Monoclinic Rh2Co8Ni from first principles

The starting structure is a calculated one from the Alexandria database (agm005969936).

Our DFT code relaxed the cell in r2SCAN, with our DFT code's soft PAW datasets, plane waves to 500 eV, Gaussian smearing of 0.1 eV. That geometry also served for the hybrid HSE06 (our DFT code). A copy was also relaxed with PBEsol (our DFT code) and the machine-learned potential PET-OMat-S.

Computing times, on virtual CPUs of a shared AMD EPYC server
Method | k-points | One run
r2SCAN (our DFT code) | 9×6×9 | 3.9 min on 2 CPUs
r2SCAN (VASP) | 9×6×9 | not given
PBEsol (our DFT code) | 9×6×9 | 2.1 min on 2 CPUs
r2SCAN+rVV10 (our DFT code) | 9×6×9 | 3.3 min on 2 CPUs
HSE06 (our DFT code) | 9×6×9 | 4.1 min on 16 CPUs
PET-OMat-S | n/a | under 1 s on 1 CPU
PBEsol+DMFT (w2dynamics) | 10×6×10 | not given
One run is the wall time to compute the 11-atom cell from scratch, at fixed geometry with those k-points, plus any analysis of its bands, orbitals and charges, which differs between methods. DMFT's k-points and times are for primitive cells, which can have fewer atoms, and one run covers its bands and all the iterations of its loop.

r2SCAN tends to overstate a metal's moments. HSE06 tends to make a metal's bands too wide and its moments too large, so a GGA is often nearer to measurement. The density of states is a broadened average over interpolated bands, and can be 20% or more from the value at the Fermi level itself. The spins were started parallel, and another order may lie lower.

The crystal is monoclinic (C2/m). Its primitive cell in POSCAR format:
Rh2Co8Ni
1.0
0 3.6143 0
-1.602 0 5.504
6.3847 -1.8071 -0.0934
Co Ni Rh
8 1 2
Direct
0.0855 0.4446 0.171
0.9145 0.5554 0.829
0.1763 0.9069 0.3525
0.8237 0.0931 0.6475
0.3671 0.8295 0.7341
0.6329 0.1705 0.2659
0.459 0.271 0.918
0.541 0.729 0.082
0 0 0
0.275 0.3567 0.5501
0.725 0.6433 0.4499

At 0 K, PET-OMat-S finds no imaginary vibration in a supercell of 22 atoms.

Property | Method and value
Formation energy (eV/atom) | r2SCAN gives −0.005, PBEsol gives 0.049, PET-OMat-S gives 0.039
Spin moment per atom (μB) | r2SCAN gives 1.61, HSE06 gives 1.68, PBEsol gives 1.38
Volume per atom (Å³) | r2SCAN gives 11.50, PBEsol gives 11.12, PET-OMat-S gives 11.57
Bulk modulus (GPa) | PET-OMat-S gives 156
Density of states within 0.4 eV of E_F (states/eV per atom) | r2SCAN gives 0.88, HSE06 gives 0.38, PBEsol gives 1.25

It has no band gap in r2SCAN, and the states at the Fermi level are mainly Co d. It has none in HSE06 either. Dynamical mean-field theory (PBEsol+DMFT in w2dynamics; U = 7.3 eV and J = 0.88 eV on Co d; U = 8.5 eV and J = 0.93 eV on Ni d; U = 4.5 eV and J = 0.67 eV on Rh d) describes the paramagnet at 600 K. Such results depend on U and J. The paramagnet is a Fermi liquid. It has a mass enhancement of 2.5 and unscreened d moments of up to 1.0 μB.